Relaxed structures: Pb7Bi4Se13

One point defect at a time was put into Pb7Bi4Se13: Se vacancy (site 7 of 7); Se-on-Bi antisite (site 1 of 2); Cu interstitial. The perfect cell has 48 atoms. Its lattice was held, and the atoms relaxed.

Pb7Bi4Se13 (P-1), relaxed in r2SCAN:
{"group": "P-1", "cell": {"a": 4.255, "b": 7.405, "c": 23.876, "alpha": 96.51, "beta": 90.0, "gamma": 106.7}, "sites": [["Bi", "2i", 0.2571, 0.5142, 0.9139], ["Bi", "2i", 0.4393, 0.88, 0.6234], ["Pb", "1a", 0, 0, 0], ["Pb", "2i", 0.1457, 0.2914, 0.5422], ["Pb", "2i", 0.2584, 0.5158, 0.2861], ["Pb", "2i", 0.4789, 0.9563, 0.162], ["Se", "1f", 0.5, 0, 0.5], ["Se", "2i", 0.0766, 0.1526, 0.6511], ["Se", "2i", 0.1217, 0.2432, 0.1167], ["Se", "2i", 0.1508, 0.3027, 0.8084], ["Se", "2i", 0.208, 0.4179, 0.4079], ["Se", "2i", 0.3682, 0.7363, 0.0408], ["Se", "2i", 0.3837, 0.7681, 0.7308]]}

Pb7Bi4Se13 (P-1), relaxed in PBEsol:
{"group": "P-1", "cell": {"a": 4.205, "b": 7.308, "c": 23.43, "alpha": 96.41, "beta": 90.0, "gamma": 106.72}, "sites": [["Bi", "2i", 0.2579, 0.5159, 0.9141], ["Bi", "2i", 0.441, 0.8813, 0.6235], ["Pb", "1a", 0, 0, 0], ["Pb", "2i", 0.1469, 0.2946, 0.541], ["Pb", "2i", 0.2637, 0.5286, 0.2846], ["Pb", "2i", 0.4793, 0.9604, 0.1634], ["Se", "1f", 0.5, 0, 0.5], ["Se", "2i", 0.0788, 0.1582, 0.653], ["Se", "2i", 0.1191, 0.238, 0.1183], ["Se", "2i", 0.1525, 0.3039, 0.8058], ["Se", "2i", 0.2092, 0.4151, 0.4095], ["Se", "2i", 0.3667, 0.7333, 0.0399], ["Se", "2i", 0.3813, 0.7617, 0.7321]]}

A neutral Se vacancy (site 7 of 7) in Pb7Bi4Se13 (P-1), 48-atom cell, relaxed in r2SCAN:
47
Lattice="7.0928 2.1275 0.0295 0 8.5099 0 4.169 -2.1275 23.7262" pbc="T T T"
Se 5.103 8.519 0.943
Se 5.115 4.265 0.966
Bi 3.227 6.396 2.025
Bi 3.232 2.128 2.077
Se 1.393 4.255 2.721
Se 1.39 8.525 2.705
Pb 6.334 4.267 3.85
Pb 6.368 8.496 3.869
Se 4.397 2.122 4.542
Se 4.417 6.394 4.537
Se 7.929 4.211 6.42
Se 7.933 8.472 6.41
Pb 2.781 -0.063 6.798
Pb 2.771 4.231 6.798
Se 4.991 2.084 8.338
Se 4.991 6.343 8.321
Bi 6.828 4.21 8.985
Bi 6.807 8.467 9.05
Se 1.792 -0.032 9.696
Se 1.798 4.206 9.694
Pb 3.647 2.074 10.891
Pb 3.671 6.355 10.89
Se 5.697 8.444 11.83
Se 5.661 4.232 11.89
Pb 7.477 6.355 12.888
Pb 7.497 2.072 12.985
Se 9.51 8.507 14.09
Se 9.495 4.163 14.166
Bi 4.5 4.198 14.883
Bi 4.094 -0.069 15.144
Se 6.288 6.319 15.527
Se 6.255 2.095 15.587
Pb 8.233 4.487 16.837
Pb 8.809 0.404 16.881
Se 3.289 4.345 17.347
Se 6.914 2.172 19.185
Se 6.891 6.384 19.169
Pb 5.045 0.031 19.796
Pb 4.973 4.289 19.873
Se 9.875 0.02 20.918
Se 9.881 4.261 20.934
Bi 8.1 2.159 21.675
Bi 8.102 6.382 21.671
Se 6.072 0.005 22.55
Se 6.172 4.27 22.755
Pb 4.178 2.141 23.689
Pb 4.176 6.391 23.668

A neutral Se vacancy (site 7 of 7) in Pb7Bi4Se13 (P-1), 48-atom cell, relaxed in PBEsol:
47
Lattice="6.999 2.1025 0.0375 0 8.41 0 4.1424 -2.1025 23.2922" pbc="T T T"
Se 5.018 4.222 0.927
Se 5.013 8.432 0.916
Bi 3.161 2.113 2.013
Bi 3.156 6.329 1.983
Se 1.303 0.023 2.659
Se 1.316 4.214 2.681
Pb 6.254 4.219 3.82
Pb 6.284 8.406 3.836
Se 4.303 2.103 4.513
Se 4.32 6.322 4.523
Se 7.879 4.159 6.282
Se 7.865 8.372 6.302
Pb 2.844 -0.064 6.661
Pb 2.834 4.182 6.664
Se 4.896 6.266 8.136
Se 4.894 2.059 8.15
Bi 6.743 4.159 8.823
Bi 6.72 8.367 8.908
Se 1.746 -0.035 9.573
Se 1.749 4.16 9.568
Pb 3.61 2.049 10.744
Pb 3.621 6.275 10.727
Se 5.605 4.17 11.692
Se 5.591 8.347 11.693
Pb 7.456 2.035 12.709
Pb 7.447 6.285 12.683
Se 9.448 8.378 13.83
Se 9.407 4.133 13.865
Bi 4.464 4.169 14.602
Bi 4.126 -0.06 14.909
Se 6.23 2.024 15.335
Se 6.239 6.282 15.32
Pb 8.63 0.371 16.636
Pb 8.18 4.32 16.571
Se 3.232 4.262 17.061
Se 6.846 6.335 18.739
Se 6.851 2.146 18.763
Pb 4.966 0.027 19.389
Pb 4.93 4.253 19.472
Se 9.799 0.037 20.454
Se 9.81 4.219 20.483
Bi 8.027 2.141 21.274
Bi 8.027 6.32 21.262
Se 6.046 0.016 22.169
Se 6.134 4.232 22.351
Pb 4.136 -2.083 23.214
Pb 4.14 2.125 23.231

A neutral Se-on-Bi antisite (site 1 of 2) in Pb7Bi4Se13 (P-1), 48-atom cell, spin-polarized, relaxed in r2SCAN:
48
Lattice="7.0928 2.1275 0.0295 0 8.5099 0 4.169 -2.1275 23.7262" pbc="T T T"
Pb 7.052 6.35 0.116
Se 5.053 4.349 1.031
Se 5.055 8.505 0.982
Bi 3.196 6.404 2.012
Bi 3.136 2.118 2.052
Se 1.304 4.266 2.71
Se 1.331 0.057 2.754
Pb 6.251 4.263 3.809
Pb 6.279 8.531 3.889
Se 4.323 2.134 4.555
Se 4.349 6.427 4.559
Se 7.977 4.257 6.422
Se 7.962 8.506 6.412
Pb 2.843 -0.002 6.777
Pb 2.845 4.246 6.812
Se 5.018 2.132 8.296
Se 5.02 6.384 8.304
Bi 6.885 4.251 8.947
Bi 6.87 8.509 8.959
Se 1.795 0 9.715
Se 1.8 4.265 9.698
Pb 3.718 2.126 10.87
Pb 3.72 6.383 10.873
Se 5.657 4.251 11.917
Se 5.668 8.517 11.894
Pb 7.605 2.129 12.909
Pb 7.603 6.378 12.891
Se 9.529 4.253 14.095
Se 9.532 8.505 14.096
Bi 4.465 -0.006 14.808
Bi 4.474 4.251 14.815
Se 6.305 2.123 15.525
Se 6.309 6.381 15.478
Pb 8.514 4.269 16.951
Pb 8.521 8.498 16.953
Se 3.351 0 17.347
Se 3.369 4.258 17.377
Se 7.006 2.071 19.208
Se 6.751 6.335 19.262
Pb 4.843 -0.115 20.021
Pb 4.919 4.279 19.989
Se 9.62 4.116 20.866
Se 10.03 8.275 20.887
Se 8.139 2.295 21.232
Bi 7.914 6.401 21.835
Se 6.141 0.019 22.751
Se 6.076 4.374 22.826
Pb 4.16 -2.08 23.651

A neutral Se-on-Bi antisite (site 1 of 2) in Pb7Bi4Se13 (P-1), 48-atom cell, spin-polarized, relaxed in PBEsol:
48
Lattice="6.999 2.1025 0.0375 0 8.41 0 4.1424 -2.1025 23.2922" pbc="T T T"
Pb 6.975 6.295 0.061
Se 4.967 4.28 0.928
Se 5.015 8.441 0.941
Bi 3.126 2.129 1.975
Bi 3.14 6.34 1.971
Se 1.304 0.053 2.726
Se 1.278 4.237 2.69
Pb 6.212 4.222 3.753
Pb 6.247 8.446 3.83
Se 4.278 2.126 4.517
Se 4.297 6.346 4.525
Se 7.905 4.205 6.261
Se 7.908 8.412 6.275
Pb 2.897 0.005 6.611
Pb 2.898 4.198 6.635
Se 4.913 2.103 8.109
Se 4.914 6.31 8.111
Bi 6.782 4.203 8.778
Bi 6.773 8.409 8.801
Se 1.739 0.002 9.59
Se 1.754 4.212 9.552
Pb 3.647 2.101 10.706
Pb 3.65 6.305 10.705
Se 5.591 4.197 11.697
Se 5.597 8.412 11.687
Pb 7.538 6.297 12.635
Pb 7.534 2.098 12.667
Se 9.431 4.194 13.826
Se 9.436 8.395 13.824
Bi 4.422 -0.009 14.556
Bi 4.429 4.191 14.556
Se 6.271 6.295 15.247
Se 6.261 2.091 15.329
Pb 8.314 4.22 16.71
Pb 8.32 8.386 16.687
Se 3.265 -0.009 17.07
Se 3.283 4.207 17.095
Se 6.717 6.225 18.838
Se 6.941 2.037 18.883
Pb 4.813 -0.096 19.598
Pb 4.846 4.202 19.604
Se 9.575 4.025 20.517
Se 9.905 8.231 20.51
Se 8.017 2.208 20.98
Bi 7.897 6.313 21.404
Se 6.172 0.09 22.321
Se 6.051 4.294 22.405
Pb 4.152 -2.036 23.216

A neutral Cu interstitial in Pb7Bi4Se13 (P-1), 48-atom cell, relaxed in r2SCAN:
49
Lattice="7.0928 2.1275 0.0295 0 8.5099 0 4.169 -2.1275 23.7262" pbc="T T T"
Pb 7.044 6.325 0.136
Pb 7.056 2.102 0.199
Se 5.088 8.467 1.048
Se 5.092 4.207 1.051
Bi 3.179 2.103 2.122
Bi 3.181 6.335 2.163
Se 1.38 4.209 2.847
Se 1.35 8.471 2.811
Pb 6.325 4.227 3.966
Pb 6.324 8.482 3.95
Se 4.392 2.088 4.62
Se 4.385 6.355 4.64
Se 7.995 8.493 6.448
Se 7.993 4.221 6.451
Pb 2.863 4.234 6.838
Pb 2.88 -0.021 6.852
Se 5.025 2.093 8.326
Se 5.038 6.344 8.304
Bi 6.876 4.221 8.99
Bi 6.879 8.476 8.99
Se 1.803 -0.037 9.722
Se 1.804 4.223 9.713
Pb 3.719 2.084 10.897
Pb 3.723 6.343 10.879
Se 5.668 4.209 11.91
Se 5.676 8.47 11.902
Pb 7.626 2.089 12.878
Pb 7.619 6.329 12.893
Se 2.493 6.329 13.978
Se 9.54 4.207 14.104
Bi 4.486 -0.041 14.794
Bi 4.483 4.185 14.79
Se 6.33 2.076 15.48
Se 6.321 6.335 15.484
Pb 8.492 8.435 16.782
Pb 8.447 4.189 16.958
Se 3.319 -0.062 17.326
Se 3.322 4.191 17.337
Se 6.877 2.087 19.276
Se 6.854 6.324 19.28
Cu 7.871 -0.053 19.606
Pb 4.763 -0.052 19.931
Pb 4.696 4.195 19.975
Se 9.859 8.444 20.99
Se 9.87 4.231 21.087
Bi 7.949 2.142 21.868
Bi 7.969 6.275 21.871
Se 6.138 -0.037 22.828
Se 6.132 4.205 22.821

A neutral Cu interstitial in Pb7Bi4Se13 (P-1), 48-atom cell, relaxed in PBEsol:
49
Lattice="6.999 2.1025 0.0375 0 8.41 0 4.1424 -2.1025 23.2922" pbc="T T T"
Pb 6.967 6.246 0.139
Pb 6.975 2.076 0.207
Se 4.997 4.161 1.03
Se 5.004 8.362 1.023
Bi 3.126 2.069 2.078
Bi 3.126 6.262 2.117
Se 1.321 4.157 2.827
Se 1.302 8.371 2.814
Pb 6.26 4.174 3.919
Pb 6.265 8.372 3.909
Se 4.319 2.059 4.595
Se 4.315 6.277 4.616
Se 7.937 4.167 6.309
Se 7.942 8.388 6.307
Pb 2.935 -0.023 6.687
Pb 2.92 4.174 6.677
Se 4.936 2.07 8.132
Se 4.952 6.271 8.099
Bi 6.788 4.169 8.826
Bi 6.79 8.377 8.825
Se 1.763 -0.032 9.578
Se 1.764 4.175 9.573
Pb 3.652 2.063 10.725
Pb 3.667 6.27 10.689
Se 5.601 4.162 11.687
Se 5.606 8.371 11.684
Pb 7.552 2.065 12.624
Pb 7.543 6.255 12.635
Se 2.486 6.254 13.682
Se 9.436 4.156 13.819
Bi 4.439 -0.034 14.527
Bi 4.435 4.138 14.524
Se 6.279 2.055 15.25
Se 6.266 6.258 15.251
Pb 8.331 8.34 16.483
Pb 8.269 4.157 16.699
Se 3.244 -0.052 17.035
Se 3.26 4.149 17.053
Se 6.828 2.081 18.87
Se 6.814 6.232 18.864
Cu 7.796 -0.051 19.286
Pb 4.743 -0.044 19.535
Pb 4.705 4.146 19.598
Se 9.787 8.357 20.626
Se 9.8 4.169 20.666
Bi 7.914 2.112 21.487
Bi 7.925 6.202 21.481
Se 6.097 -0.045 22.425
Se 6.072 4.162 22.443
